Crystal record: Ta3Nb3C2P4 (P-3m1)

This crystal was built from Ta3Nb3C2N4 (P-3m1; itself made from NbN by substitution) by replacing N by P.

Method
PBEsol: plane-wave DFT (VASP), gave the structure
MACE-MPA-0: machine-learned potential, relaxed for itself

Computing times, on virtual CPUs of a shared server
Method | k-points | One run
PBEsol (VASP) | 10×10×2 | 4.7 min on 1 CPU
MACE-MPA-0 | n/a | under 1 s on 1 CPU
One run is the wall time to compute the 12-atom cell from scratch, at fixed geometry with those k-points, plus any analysis of its bands, orbitals and charges, which differs between methods.

A machine-learned potential finds that this structure, once disturbed, distorts and gains at least 107 meV per atom. The density of states is a broadened average over interpolated bands, and can be 20% or more from the value at the Fermi level itself. The formation energy's elemental references include diamond-cubic C and orthorhombic P.

Properties
Formation energy (eV/atom): PBEsol gives −0.532, MACE-MPA-0 gives −0.529
Volume per atom (Å³): PBEsol gives 14.20, MACE-MPA-0 gives 14.17
Bulk modulus (GPa): MACE-MPA-0 gives 171
Density of states within 0.4 eV of E_F (states/eV per atom): PBEsol gives 0.67

It has no band gap in PBEsol, and the states at the Fermi level are mainly Ta d and Nb d.

Stability
At 0 K, MACE-MPA-0 finds it unstable, with imaginary vibration in a supercell of 48 atoms (down to 83i cm⁻¹).

Structure
The crystal is trigonal (P-3m1). Its primitive cell in extended XYZ format, in Å:
12
Lattice="3.2711 0 0 -1.6356 2.8329 0 0 0 18.3927" pbc="T T T"
C 1.636 0.944 1.292
C 0 1.889 17.101
P 0 1.889 7.531
P 0 0 4.183
P 0 0 14.21
P 1.636 0.944 10.861
Nb 0 1.889 2.345
Nb 0 0 0
Nb 1.636 0.944 16.048
Ta 1.636 0.944 5.855
Ta 0 1.889 12.538
Ta 0 0 9.196